Crystal record: MgMn2SSe2 (Imm2)

MgMn2SSe2 was modelled from MgZn2SSe2 (Imm2; itself made from ZnSe by substitution) by replacing Zn by Mn.

How was it computed?
The geometry is from HSE06 (our DFT code, 420 eV cutoff) under symmetry constraints. Values from r2SCAN (our DFT code) and the machine-learned potential MACE-MPA-0 follow a separate relaxation.

Computing times, on virtual CPUs of a shared AMD EPYC server
Method | k-points | One run
HSE06 (our DFT code) | 4×4×4 | 2 min on 2 CPUs
r2SCAN (our DFT code) | 10×10×10 | 3.5 min on 2 CPUs
SCAN+rVV10 (VASP) | 10×10×10 | not given
r2SCAN (our DFT code, second run) | 10×10×10 | 2.5 min on 2 CPUs
MACE-MPA-0 | n/a | under 1 s on 1 CPU
PBEsol+DMFT (w2dynamics) | 8×8×8 | not given
One run is the wall time to compute the 6-atom cell from scratch, at fixed geometry with those k-points, plus any analysis of its bands, orbitals and charges, which differs between methods. Semilocal runs correct the energies, forces and stresses of HSE06 (our DFT code) for a coarse k-mesh, and a single run's time leaves them out. DMFT's k-points and times are for primitive cells, which can have fewer atoms, and one run covers its bands and all the iterations of its loop.

The formation energy's elemental references include antiferromagnetic fcc Mn and the S8 molecule. The HSE06 k-mesh is coarse, which can put its gap about 0.05 eV off. Bulk MgMn2SSe2 was computed with parallel spins. At its relaxed geometry under PBEsol, the lower of two antiparallel starts ends about 220 meV per magnetic atom lower, so the moment, gap and stability given are not the ground state's.

Where are the atoms?
The crystal is orthorhombic (Imm2). Its primitive cell in POSCAR format:
MgMn2SSe2
1.0
0 -4.1426 0
-4.1519 0 0
2.076 -2.0713 -8.7496
Mg S Mn Se
1 1 2 2
Direct
0.6729 0.3271 0.6542
0.2502 0.2498 0.4997
0.0002 0.9998 0.9995
0.3265 0.6735 0.3469
0.9136 0.5864 0.1729
0.5866 0.9134 0.8268

What does the calculation predict?
Property | Method and value
Band gap (eV) | HSE06 gives 2.18, r2SCAN gives 1.19
Formation energy (eV/atom) | HSE06 gives −1.201, r2SCAN gives −1.146, MACE-MPA-0 gives −0.743
Spin moment per atom (μB) | HSE06 gives 1.67, r2SCAN gives 1.67
Volume per atom (Å³) | HSE06 gives 25.08, r2SCAN gives 24.71, MACE-MPA-0 gives 25.32

PBEsol in our DFT code disagrees on the band gap, giving 0.09 eV. LDA in the program GPAW disagrees on the band gap, giving 0.12 eV. Dynamical mean-field theory (PBEsol+DMFT in w2dynamics; U = 6 eV and J = 0.76 eV on Mn d; a static U of 3 eV on S p and 3 eV on Se p) describes the paramagnet at 600 K. Such results depend on U and J, and a gap is typically 0.6 eV off. The paramagnet is an insulator, whose gap is set by a wide band with few states. It has a gap of about 2.5 eV and unscreened d moments of up to 4.8 μB.

What is known of its stability?
At 0 K, PBEsol in our DFT code finds no imaginary vibration at the zone centre.